Relaxed structures: SbAsTe3

The As and Sb atoms of SbAsTe3 were arranged in different patterns on the sites that they share. All patterns used one cell of 20 atoms with 8 of these sites, and the atoms and the lattice relaxed.

SbAsTe3 (Pm), Pm order with 67% unlike pairs, relaxed in r2SCAN (VASP):
{"group": "Pm", "cell": {"a": 7.434, "b": 4.155, "c": 11.065, "beta": 102.39}, "sites": [["As", "1a", 0.1228, 0, 0.1392], ["As", "1b", 0.7147, 0.5, 0.4995], ["Sb", "1a", 0.2505, 0, 0.4918], ["Sb", "1b", 0.8772, 0.5, 0.8514], ["Te", "1a", 0.5409, 0, 0.344], ["Te", "1a", 0.7699, 0, 0.0233], ["Te", "1a", 0.9644, 0, 0.6659], ["Te", "1b", 0.0252, 0.5, 0.3223], ["Te", "1b", 0.251, 0.5, 0.0034], ["Te", "1b", 0.4834, 0.5, 0.6592]]}

SbAsTe3 (Pm), Pm order with 67% unlike pairs, relaxed in PBEsol (VASP):
{"group": "Pm", "cell": {"a": 7.23, "b": 4.103, "c": 10.74, "beta": 102.09}, "sites": [["As", "1a", 0.1404, 0, 0.1509], ["As", "1b", 0.7202, 0.5, 0.4936], ["Sb", "1a", 0.253, 0, 0.4941], ["Sb", "1b", 0.878, 0.5, 0.8613], ["Te", "1a", 0.5359, 0, 0.3278], ["Te", "1a", 0.7649, 0, 0.0298], ["Te", "1a", 0.9486, 0, 0.6556], ["Te", "1b", 0.0116, 0.5, 0.3165], ["Te", "1b", 0.2673, 0.5, 0.0071], ["Te", "1b", 0.4802, 0.5, 0.6633]]}

SbAsTe3 (Pm), Pm order with 50% unlike pairs, relaxed in r2SCAN (VASP):
{"group": "Pm", "cell": {"a": 7.401, "b": 4.155, "c": 10.991, "beta": 101.82}, "sites": [["As", "1b", 0.7198, 0.5, 0.5082], ["As", "1b", 0.8833, 0.5, 0.8551], ["Sb", "1a", 0.1356, 0, 0.1427], ["Sb", "1a", 0.2552, 0, 0.5056], ["Te", "1a", 0.544, 0, 0.3504], ["Te", "1a", 0.7628, 0, 0.0008], ["Te", "1a", 0.9529, 0, 0.6716], ["Te", "1b", 0.0217, 0.5, 0.3279], ["Te", "1b", 0.2406, 0.5, 0.9696], ["Te", "1b", 0.484, 0.5, 0.668]]}

SbAsTe3 (Pm), Pm order with 50% unlike pairs, relaxed in PBEsol (VASP):
{"group": "Pm", "cell": {"a": 7.25, "b": 4.093, "c": 10.647, "beta": 101.5}, "sites": [["As", "1b", 0.7266, 0.5, 0.5056], ["As", "1b", 0.8699, 0.5, 0.8565], ["Sb", "1a", 0.1445, 0, 0.142], ["Sb", "1a", 0.2591, 0, 0.5075], ["Te", "1a", 0.5465, 0, 0.3406], ["Te", "1a", 0.7528, 0, 0.0063], ["Te", "1a", 0.9505, 0, 0.6707], ["Te", "1b", 0.0167, 0.5, 0.3293], ["Te", "1b", 0.2465, 0.5, 0.964], ["Te", "1b", 0.4869, 0.5, 0.6775]]}

SbAsTe3 (P1), relaxed in PBEsol (VASP):
20
Lattice="-7.3084 4.101 0.0148 7.3135 4.1107 -0.0148 2.2037 -4.1044 -10.378" pbc="T T T"
Te 0.399 -1.141 -10.165
Te 0.395 3.213 -10.083
As 2.838 -1.012 -8.915
As 2.838 3.073 -8.876
Te 1.748 0.963 -7.052
Te 5.337 3.084 -7.079
Te -2.097 3.065 -7.013
Te 1.774 5.214 -7.01
Sb 6.52 1.03 -5.266
Sb -0.801 1.015 -5.229
As -4.213 3.035 -5.227
Sb 3.042 3.091 -5.18
Te 4.124 0.914 -3.462
Te 0.594 -0.994 -3.406
Te -3.164 1.128 -3.423
Te 0.535 3.034 -3.313
Sb -0.699 5.166 -1.488
As -0.651 1.026 -1.409
Te 1.73 1.009 -0.143
Te 1.838 5.159 -0.04
